Relaxed structures: HfWSi

In HfWSi, one W atom in 8 was replaced by Li, Ni or Ir. All runs used one cell of 24 atoms, in which the atoms and the lattice relaxed.

HfWSi (Pnma), relaxed in HISS:
{"group": "Pnma", "cell": {"a": 6.876, "b": 3.497, "c": 8.125}, "sites": [["Hf", "4c", 0.0421, 0.25, 0.1666], ["Si", "4c", 0.2432, 0.75, 0.3597], ["W", "4c", 0.1332, 0.25, 0.5598]]}

Li substituting for W in HfWSi (Pnma), 1 in 8, relaxed in r2SCAN:
24
Lattice="0 -7.0494 0 6.8624 -3.5247 -0.0145 -0.0171 3.5247 8.1407" pbc="T T T"
Li 4.367 -6.168 0.507
W 4.317 -2.644 0.474
Si 1.772 -6.168 1.096
Si 1.718 -2.644 1.106
Hf 6.574 -7.953 1.349
Hf 6.574 -4.384 1.349
Hf 3.121 -4.383 2.7
Hf 3.121 -0.904 2.7
Si 5.181 -6.168 2.923
Si 5.178 -2.644 2.918
W 0.915 0.881 3.547
W 0.904 -2.644 3.576
W 5.937 -7.924 4.556
W 5.937 -4.412 4.556
Si 1.652 -4.416 5.207
Si 1.652 -0.871 5.207
Hf 3.736 -6.168 5.411
Hf 3.684 -2.644 5.436
Hf 0.261 -2.644 6.789
Hf 0.319 0.881 6.782
Si 5.085 -4.38 7.014
Si 5.085 -0.907 7.014
W 2.527 -4.419 7.648
W 2.527 -0.868 7.648

Li substituting for W in HfWSi (Pnma), 1 in 8, relaxed in PBEsol:
24
Lattice="0 -6.9917 0 6.8402 -3.4958 -0.0136 -0.0161 3.4958 8.1101" pbc="T T T"
Li 4.354 -6.118 0.517
W 4.303 -2.622 0.475
Si 1.767 -6.118 1.097
Si 1.711 -2.622 1.1
Hf 6.551 -7.889 1.344
Hf 6.551 -4.347 1.344
Hf 3.11 -4.35 2.692
Hf 3.11 -0.894 2.692
Si 5.158 -6.118 2.906
Si 5.157 -2.622 2.907
W 0.909 0.874 3.532
W 0.898 -2.622 3.557
W 5.921 -7.858 4.542
W 5.921 -4.377 4.542
Si 1.652 -4.38 5.189
Si 1.652 -0.864 5.189
Hf 3.726 -6.118 5.391
Hf 3.672 -2.622 5.413
Hf 0.26 -2.622 6.763
Hf 0.319 0.874 6.755
Si 5.072 -4.335 6.99
Si 5.072 -0.909 6.99
W 2.523 -4.378 7.615
W 2.523 -0.866 7.615

Li substituting for W in HfWSi (Pnma), 1 in 8, relaxed in HSE06:
24
Lattice="0 -7.0516 0 6.8594 -3.5258 -0.0167 -0.0197 3.5258 8.1371" pbc="T T T"
Li 4.362 -6.17 0.502
W 4.31 -2.644 0.471
Si 1.767 -6.17 1.091
Si 1.719 -2.644 1.106
Hf 6.568 -7.953 1.346
Hf 6.568 -4.388 1.346
Hf 3.121 -4.385 2.694
Hf 3.121 -0.904 2.694
Si 5.186 -6.17 2.927
Si 5.181 -2.644 2.914
W 0.916 0.881 3.544
W 0.904 -2.644 3.578
W 5.933 -7.927 4.551
W 5.933 -4.413 4.551
Si 1.644 -4.418 5.204
Si 1.644 -0.871 5.204
Hf 3.736 -6.17 5.405
Hf 3.68 -2.644 5.433
Hf 0.258 -2.644 6.789
Hf 0.322 0.881 6.783
Si 5.078 -4.382 7.009
Si 5.078 -0.907 7.009
W 2.524 -4.423 7.648
W 2.524 -0.866 7.648

Li substituting for W in HfWSi (Pnma), 1 in 8, relaxed in HISS:
24
Lattice="0 -7.0416 0 6.8345 -3.5208 -0.0175 -0.0206 3.5208 8.1121" pbc="T T T"
Li 4.344 -6.161 0.497
W 4.294 -2.641 0.467
Si 1.757 -6.161 1.087
Si 1.716 -2.641 1.104
Hf 6.545 -7.939 1.34
Hf 6.545 -4.384 1.34
Hf 3.111 -4.378 2.685
Hf 3.111 -0.904 2.685
Si 5.171 -6.161 2.922
Si 5.165 -2.641 2.901
W 0.913 0.88 3.536
W 0.901 -2.641 3.569
W 5.91 -7.918 4.535
W 5.91 -4.405 4.535
Si 1.636 -4.41 5.188
Si 1.636 -0.871 5.188
Hf 3.721 -6.161 5.389
Hf 3.666 -2.641 5.414
Hf 0.255 -2.641 6.769
Hf 0.321 0.88 6.762
Si 5.057 -4.377 6.985
Si 5.057 -0.904 6.985
W 2.513 -4.418 7.626
W 2.513 -0.863 7.626

Ni substituting for W in HfWSi (Pnma), 1 in 8, relaxed in r2SCAN:
24
Lattice="0 -7.0337 0 6.873 -3.5169 -0.0032 -0.0037 3.5169 8.0796" pbc="T T T"
Ni 4.521 -6.155 0.486
W 4.316 -2.638 0.484
Si 1.793 -6.155 1.087
Si 1.729 -2.638 1.105
Hf 6.592 -7.935 1.341
Hf 6.592 -4.374 1.341
Hf 3.14 -4.391 2.667
Hf 3.14 -0.884 2.667
Si 5.188 -6.155 2.859
Si 5.186 -2.638 2.899
W 0.896 -2.638 3.55
W 0.917 0.879 3.527
W 5.939 -7.903 4.529
W 5.939 -4.406 4.529
Si 1.655 -4.402 5.176
Si 1.655 -0.873 5.176
Hf 3.747 -6.155 5.387
Hf 3.686 -2.638 5.407
Hf 0.232 -2.638 6.749
Hf 0.307 0.879 6.733
Si 5.087 -4.334 7.015
Si 5.087 -0.941 7.015
W 2.543 -4.4 7.595
W 2.543 -0.875 7.595

Ni substituting for W in HfWSi (Pnma), 1 in 8, relaxed in PBEsol:
24
Lattice="0 -6.9852 0 6.847 -3.4926 -0.0022 -0.0026 3.4926 8.0494" pbc="T T T"
Ni 4.491 -6.112 0.5
W 4.301 -2.619 0.483
Si 1.789 -6.112 1.089
Si 1.721 -2.619 1.101
Hf 6.568 -7.882 1.336
Hf 6.568 -4.343 1.336
Hf 3.128 -4.361 2.659
Hf 3.128 -0.878 2.659
Si 5.165 -6.112 2.843
Si 5.164 -2.619 2.888
W 0.891 -2.619 3.532
W 0.911 0.873 3.511
W 5.918 -7.848 4.516
W 5.918 -4.376 4.516
Si 1.652 -4.372 5.158
Si 1.652 -0.867 5.158
Hf 3.734 -6.112 5.366
Hf 3.672 -2.619 5.381
Hf 0.233 -2.619 6.725
Hf 0.309 0.873 6.708
Si 5.072 -4.299 6.988
Si 5.072 -0.94 6.988
W 2.537 -4.366 7.563
W 2.537 -0.873 7.563

Ni substituting for W in HfWSi (Pnma), 1 in 8, relaxed in HSE06:
24
Lattice="0 -7.0225 0 6.88 -3.5112 -0.0037 -0.0044 3.5112 8.0824" pbc="T T T"
Ni 4.516 -6.145 0.503
W 4.316 -2.633 0.479
Si 1.789 -6.145 1.081
Si 1.731 -2.633 1.102
Hf 6.597 -7.919 1.34
Hf 6.597 -4.37 1.34
Hf 3.144 -4.386 2.662
Hf 3.144 -0.881 2.662
Si 5.202 -6.145 2.872
Si 5.195 -2.633 2.895
W 0.917 0.878 3.529
W 0.899 -2.633 3.553
W 5.949 -7.893 4.529
W 5.949 -4.396 4.529
Si 1.653 -4.395 5.177
Si 1.653 -0.872 5.177
Hf 3.757 -6.145 5.388
Hf 3.688 -2.633 5.401
Hf 0.314 0.878 6.735
Hf 0.227 -2.633 6.751
Si 5.089 -4.32 7.021
Si 5.089 -0.947 7.021
W 2.548 -4.394 7.598
W 2.548 -0.873 7.598

Ni substituting for W in HfWSi (Pnma), 1 in 8, relaxed in HISS:
24
Lattice="0 -7.0013 0 6.8599 -3.5006 -0.0033 -0.0039 3.5006 8.0595" pbc="T T T"
Ni 4.503 -6.126 0.505
W 4.304 -2.625 0.477
Si 1.781 -6.126 1.076
Si 1.729 -2.625 1.099
Hf 6.577 -7.894 1.336
Hf 6.577 -4.358 1.336
Hf 3.136 -4.373 2.654
Hf 3.136 -0.878 2.654
Si 5.188 -6.126 2.867
Si 5.181 -2.625 2.885
W 0.896 -2.625 3.544
W 0.915 0.875 3.521
W 5.932 -7.871 4.515
W 5.932 -4.381 4.515
Si 1.648 -4.381 5.162
Si 1.648 -0.87 5.162
Hf 3.746 -6.126 5.374
Hf 3.677 -2.625 5.384
Hf 0.224 -2.625 6.732
Hf 0.315 0.875 6.716
Si 5.072 -4.304 7.002
Si 5.072 -0.947 7.002
W 2.54 -4.381 7.577
W 2.54 -0.87 7.577

Ir substituting for W in HfWSi (Pnma), 1 in 8, relaxed in r2SCAN:
24
Lattice="0 -7.0648 0 6.8874 -3.5324 0.0121 0.0144 3.5324 8.0875" pbc="T T T"
Ir 4.563 -6.182 0.498
W 4.323 -2.649 0.502
Si 1.826 -6.182 1.078
Si 1.749 -2.649 1.145
Hf 6.631 -7.987 1.368
Hf 6.631 -4.376 1.368
Hf 3.154 -4.414 2.685
Hf 3.154 -0.884 2.685
Si 5.214 -6.182 2.898
Si 5.203 -2.649 2.917
W 0.936 0.883 3.527
W 0.904 -2.649 3.566
W 5.958 -7.945 4.54
W 5.958 -4.419 4.54
Si 1.663 -4.422 5.179
Si 1.663 -0.877 5.179
Hf 3.742 -6.182 5.393
Hf 3.701 -2.649 5.452
Hf 0.296 0.883 6.732
Hf 0.258 -2.649 6.759
Si 5.114 -4.402 6.997
Si 5.114 -0.897 6.997
W 2.533 -4.461 7.595
W 2.533 -0.838 7.595

Ir substituting for W in HfWSi (Pnma), 1 in 8, relaxed in PBEsol:
24
Lattice="0 -7.0064 0 6.8654 -3.5032 0.0134 0.0159 3.5032 8.0626" pbc="T T T"
Ir 4.524 -6.131 0.506
W 4.311 -2.627 0.504
Si 1.82 -6.131 1.081
Si 1.74 -2.627 1.141
Hf 6.61 -7.921 1.364
Hf 6.61 -4.341 1.364
Hf 3.145 -4.378 2.679
Hf 3.145 -0.877 2.679
Si 5.196 -6.131 2.888
Si 5.184 -2.627 2.911
W 0.93 0.876 3.513
W 0.901 -2.627 3.551
W 5.943 -7.879 4.532
W 5.943 -4.383 4.532
Si 1.661 -4.387 5.165
Si 1.661 -0.868 5.165
Hf 3.732 -6.131 5.374
Hf 3.69 -2.627 5.43
Hf 0.265 -2.627 6.739
Hf 0.296 0.876 6.718
Si 5.104 -4.366 6.971
Si 5.104 -0.889 6.971
W 2.53 -4.422 7.568
W 2.53 -0.833 7.568

Ir substituting for W in HfWSi (Pnma), 1 in 8, relaxed in HSE06:
24
Lattice="0 -7.0797 0 6.8831 -3.5399 0.0097 0.0116 3.5399 8.0765" pbc="T T T"
Ir 4.592 -6.195 0.482
W 4.311 -2.655 0.499
Si 1.818 -6.195 1.071
Si 1.752 -2.655 1.144
Hf 6.622 -8.006 1.361
Hf 6.622 -4.384 1.361
Hf 3.151 -4.427 2.676
Hf 3.151 -0.883 2.676
Si 5.215 -6.195 2.892
Si 5.202 -2.655 2.906
W 0.936 0.885 3.527
W 0.902 -2.655 3.564
W 5.954 -7.96 4.529
W 5.954 -4.43 4.529
Si 1.656 -4.428 5.173
Si 1.656 -0.882 5.173
Hf 3.738 -6.195 5.385
Hf 3.701 -2.655 5.449
Hf 0.296 0.885 6.717
Hf 0.246 -2.655 6.754
Si 5.104 -4.411 6.994
Si 5.104 -0.899 6.994
W 2.527 -4.47 7.59
W 2.527 -0.839 7.59

Ir substituting for W in HfWSi (Pnma), 1 in 8, relaxed in HISS:
24
Lattice="0 -7.072 0 6.8552 -3.536 0.0099 0.0117 3.536 8.0495" pbc="T T T"
Ir 4.576 -6.188 0.473
W 4.295 -2.652 0.497
Si 1.811 -6.188 1.068
Si 1.749 -2.652 1.143
Hf 6.596 -7.997 1.357
Hf 6.596 -4.379 1.357
Hf 3.14 -4.421 2.668
Hf 3.14 -0.883 2.668
Si 5.194 -6.188 2.879
Si 5.182 -2.652 2.894
W 0.932 0.884 3.52
W 0.897 -2.652 3.554
W 5.929 -7.951 4.512
W 5.929 -4.425 4.512
Si 1.65 -4.421 5.156
Si 1.65 -0.883 5.156
Hf 3.72 -6.188 5.367
Hf 3.688 -2.652 5.432
Hf 0.244 -2.652 6.731
Hf 0.294 0.884 6.693
Si 5.08 -4.407 6.972
Si 5.08 -0.897 6.972
W 2.514 -4.467 7.567
W 2.514 -0.838 7.567
